Orthorhombic HfZrN2 from first principles

The starting structure is that of HfN (P6_3/mmc), with 1/2 of the Hf replaced by Zr in one ordered arrangement.

Method
VASP relaxed the cell in r2SCAN, with PBE PAW potentials (N, Zr_sv, Hf_pv), a 520 eV cutoff, Gaussian smearing of 0.1 eV. A copy was also relaxed with PBE (VASP) and the machine-learned potential MACE-MPA-0.

Computing times, on virtual CPUs of a shared server
Method | k-points | One run
r2SCAN (VASP) | 7×12×7 | not given
r2SCAN (GPAW) | 7×12×7 | 10 min on 8 CPUs
PBE (VASP) | 7×12×7 | not given
LAK (VASP) | 7×12×7 | not given
MACE-MPA-0 | n/a | under 1 s on 1 CPU
One run is the wall time to compute the 8-atom cell from scratch, at fixed geometry with those k-points, plus any analysis of its bands, orbitals and charges, which differs between methods.

The density of states is a broadened average over interpolated bands, and can be 20% or more from the value at the Fermi level itself.

Structure
The crystal is orthorhombic (Pmma). Its primitive cell in extended XYZ format, in Å:
8
Lattice="5.4521 0 0 0 3.1596 0 0 0 5.4736" pbc="T T T"
N 0 0 0
N 2.726 0 0
N 0 1.58 2.737
N 2.726 1.58 2.737
Zr 1.363 1.58 4.564
Zr 4.089 1.58 0.909
Hf 1.363 0 1.823
Hf 4.089 0 3.651

Properties
Method | Formation energy (eV/atom) | Bulk modulus (GPa) | Density of states within 0.4 eV of E_F (states/eV per atom) | Shear modulus (GPa)
r2SCAN | −1.952 | n/a | 0.24 | n/a
PBE | −1.716 | 255 | 0.26 | 153
MACE-MPA-0 | −1.734 | 250 | n/a | 148

Stability
At 0 K, PBE finds no imaginary vibration at the zone centre.